Relaxed structures: NbMn2S6

Sheets with different numbers of layers were taken from layered NbMn2S6, stacked as in the bulk. Each sheet stands free in vacuum, and its atoms and in-plane lattice relaxed.

A sheet of NbMn2S6 (C2/m), 1 layer, spin-polarized, relaxed in r2SCAN+D3(BJ):
9
Lattice="3.3453 0 0 -1.6726 8.6218 0 0 0 16.0091" pbc="T T F"
S 1.673 1.04 6.52
S 1.673 6.614 6.578
S 0 3.828 6.723
Nb 0 0 8.005
Mn 1.673 2.857 8.017
Mn 0 5.765 7.992
S 1.673 4.794 9.286
S 0 2.007 9.431
S 0 7.581 9.49

A sheet of NbMn2S6 (C2/m), 1 layer, spin-polarized, relaxed in rVV10:
9
Lattice="3.3713 0 0 -1.6856 8.6445 0 0 0 16.0091" pbc="T T F"
S 1.686 1.038 6.495
S 1.686 6.633 6.556
S 0 3.835 6.709
Nb 0 0 8.005
Mn 1.686 2.861 8.016
Mn 0 5.783 7.993
S 1.686 4.809 9.301
S 0 2.012 9.454
S 0 7.606 9.515

A sheet of NbMn2S6 (C2/m), 2 layers, spin-polarized, relaxed in r2SCAN+D3(BJ):
18
Lattice="3.3456 0 0 -1.6728 8.6182 0 0 0 21.7466" pbc="T T F"
S 1.673 1.044 6.499
S 1.673 6.616 6.553
S 0 3.827 6.705
Nb 0 0.006 7.986
Mn 1.673 2.857 8
Mn 0 5.768 7.966
S 1.673 4.8 9.258
S 0 2.007 9.412
S 0 7.583 9.463
S 1.673 1.01 12.335
S 0 4.052 12.284
S 1.673 6.835 12.488
Mn 0 0.16 13.747
Nb 1.673 3.012 13.76
Mn 0 5.868 13.78
S 0 7.809 15.042
S 0 1.973 15.248
S 1.673 5.019 15.194

A sheet of NbMn2S6 (C2/m), 2 layers, spin-polarized, relaxed in rVV10 (doubtful: the cells may differ in a second way, such as a distortion that only some of them made, so their differences needn't come from the stated change):
18
Lattice="3.3733 0 0 -1.6867 8.6614 0 0 0 21.7466" pbc="T T F"
S 1.687 1.051 6.533
S 1.687 6.655 6.506
S 0 3.885 6.708
Mn 1.687 2.908 8.02
Mn 0 5.849 7.986
Nb 1.687 8.579 7.993
S 1.687 4.87 9.282
S 0 2.019 9.411
S 0 7.639 9.539
S 0 4.054 12.207
S 1.687 1.013 12.335
S 1.687 6.824 12.464
Mn 0 0.124 13.727
Nb 1.687 3.115 13.753
Mn 0 5.845 13.76
S 0 7.808 15.039
S 0 1.981 15.214
S 1.687 5.039 15.241
